Relaxed structures: LaBiAl2O6

Biaxial strain was applied to LaBiAl2O6 in the (001) plane. Positive strain is tensile. The atoms and the rest of the lattice relaxed, so that the only stress is the imposed one.

LaBiAl2O6 (I-42m), +1.2% biaxial strain in the (001) plane, relaxed in r2SCAN (VASP):
{"group": "I-42m", "cell": {"a": 5.389, "c": 7.541}, "sites": [["Al", "4d", 0, 0.5, 0.25], ["Bi", "2b", 0, 0, 0.5], ["La", "2a", 0, 0, 0], ["O", "4c", 0, 0.5, 0], ["O", "8i", 0.2131, 0.2131, 0.7458]]}

LaBiAl2O6 (I-42m), +1.2% biaxial strain in the (001) plane, relaxed in PBE (Quantum ESPRESSO):
{"group": "I-42m", "cell": {"a": 5.436, "c": 7.608}, "sites": [["Al", "4d", 0, 0.5, 0.25], ["Bi", "2b", 0, 0, 0.5], ["La", "2a", 0, 0, 0], ["O", "4c", 0, 0.5, 0], ["O", "8i", 0.2112, 0.2112, 0.7463]]}

LaBiAl2O6 (I-42m), +2.4% biaxial strain in the (001) plane, relaxed in r2SCAN (VASP):
{"group": "I-42m", "cell": {"a": 5.453, "c": 7.472}, "sites": [["Al", "4d", 0, 0.5, 0.25], ["Bi", "2b", 0, 0, 0.5], ["La", "2a", 0, 0, 0], ["O", "4c", 0, 0.5, 0], ["O", "8i", 0.2129, 0.2129, 0.7458]]}

LaBiAl2O6 (I-42m), +2.4% biaxial strain in the (001) plane, relaxed in PBE (Quantum ESPRESSO):
{"group": "I-42m", "cell": {"a": 5.5, "c": 7.538}, "sites": [["Al", "4d", 0, 0.5, 0.25], ["Bi", "2b", 0, 0, 0.5], ["La", "2a", 0, 0, 0], ["O", "4c", 0, 0.5, 0], ["O", "8i", 0.2109, 0.2109, 0.7464]]}

LaBiAl2O6 (I-42m), +3.6% biaxial strain in the (001) plane, relaxed in r2SCAN (VASP):
{"group": "I-42m", "cell": {"a": 5.517, "c": 7.408}, "sites": [["Al", "4d", 0, 0.5, 0.25], ["Bi", "2b", 0, 0, 0.5], ["La", "2a", 0, 0, 0], ["O", "4c", 0, 0.5, 0], ["O", "8i", 0.2123, 0.2123, 0.7458]]}

LaBiAl2O6 (I-42m), +3.6% biaxial strain in the (001) plane, relaxed in PBE (Quantum ESPRESSO):
{"group": "I-42m", "cell": {"a": 5.565, "c": 7.473}, "sites": [["Al", "4d", 0, 0.5, 0.25], ["Bi", "2b", 0, 0, 0.5], ["La", "2a", 0, 0, 0], ["O", "4c", 0, 0.5, 0], ["O", "8i", 0.2101, 0.2101, 0.7464]]}

LaBiAl2O6 (I-42m), +3.6% biaxial strain in the (001) plane, other dimensions held, relaxed in r2SCAN (VASP):
{"group": "I-42m", "cell": {"a": 5.517, "c": 7.616}, "sites": [["Al", "4d", 0, 0.5, 0.25], ["Bi", "2b", 0, 0, 0.5], ["La", "2a", 0, 0, 0], ["O", "4c", 0, 0.5, 0], ["O", "8i", 0.2089, 0.2089, 0.7456]]}

LaBiAl2O6 (I-42m), +3.6% biaxial strain in the (001) plane, other dimensions held, relaxed in PBE (Quantum ESPRESSO):
{"group": "I-42m", "cell": {"a": 5.565, "c": 7.684}, "sites": [["Al", "4d", 0, 0.5, 0.25], ["Bi", "2b", 0, 0, 0.5], ["La", "2a", 0, 0, 0], ["O", "4c", 0, 0.5, 0], ["O", "8i", 0.2069, 0.2069, 0.7463]]}
